Relaxed structures: MgPb4SSe4

In MgPb4SSe4, every Mg atom was replaced by Be, Zn, Cd or Hg. Each began in the structure of MgPb4SSe4, and the atoms and the lattice relaxed within its symmetry.

MgPb4SSe4 (I4/m), unstable to distortion according to a learned potential, relaxed in r2SCAN (VASP):
{"group": "I4/m", "cell": {"a": 9.468, "c": 6.095}, "sites": [["Mg", "2b", 0, 0, 0.5], ["Pb", "8h", 0.0976, 0.7088, 0], ["S", "2a", 0, 0, 0], ["Se", "8h", 0.0933, 0.726, 0.5]]}

BePb4SSe4 (I4/m), unstable to distortion according to a learned potential, relaxed in PBEsol (VASP):
{"group": "I4/m", "cell": {"a": 9.157, "c": 6.014}, "sites": [["Be", "2b", 0, 0, 0.5], ["Pb", "8h", 0.091, 0.7066, 0], ["S", "2a", 0, 0, 0], ["Se", "8h", 0.091, 0.7523, 0.5]]}

ZnPb4SSe4 (I4/m), unstable to distortion according to a learned potential, relaxed in PBEsol (VASP):
{"group": "I4/m", "cell": {"a": 9.273, "c": 6.043}, "sites": [["Pb", "8h", 0.0924, 0.7083, 0], ["S", "2a", 0, 0, 0], ["Se", "8h", 0.0922, 0.7336, 0.5], ["Zn", "2b", 0, 0, 0.5]]}

CdPb4SSe4 (I4/m), relaxed in PBEsol (VASP):
{"group": "I4/m", "cell": {"a": 9.401, "c": 6.052}, "sites": [["Cd", "2b", 0, 0, 0.5], ["Pb", "8h", 0.0956, 0.7087, 0], ["S", "2a", 0, 0, 0], ["Se", "8h", 0.0936, 0.7177, 0.5]]}

HgPb4SSe4 (I4/m), unstable to distortion according to a learned potential, relaxed in PBEsol (VASP):
{"group": "I4/m", "cell": {"a": 9.402, "c": 6.078}, "sites": [["Hg", "2b", 0, 0, 0.5], ["Pb", "8h", 0.0945, 0.7093, 0], ["S", "2a", 0, 0, 0], ["Se", "8h", 0.0943, 0.715, 0.5]]}

CdPb4SSe4 (I4/m), held on the lattice of MgPb4SSe4, relaxed in r2SCAN (VASP):
{"group": "I4/m", "cell": {"a": 9.468, "c": 6.096}, "sites": [["Cd", "2b", 0, 0, 0.5], ["Pb", "8h", 0.0963, 0.7089, 0], ["S", "2a", 0, 0, 0], ["Se", "8h", 0.0943, 0.7183, 0.5]]}

CdPb4SSe4 (I4/m), held on the lattice of MgPb4SSe4, relaxed in PBEsol (VASP):
{"group": "I4/m", "cell": {"a": 9.368, "c": 6.023}, "sites": [["Cd", "2b", 0, 0, 0.5], ["Pb", "8h", 0.0951, 0.7084, 0], ["S", "2a", 0, 0, 0], ["Se", "8h", 0.0936, 0.7175, 0.5]]}
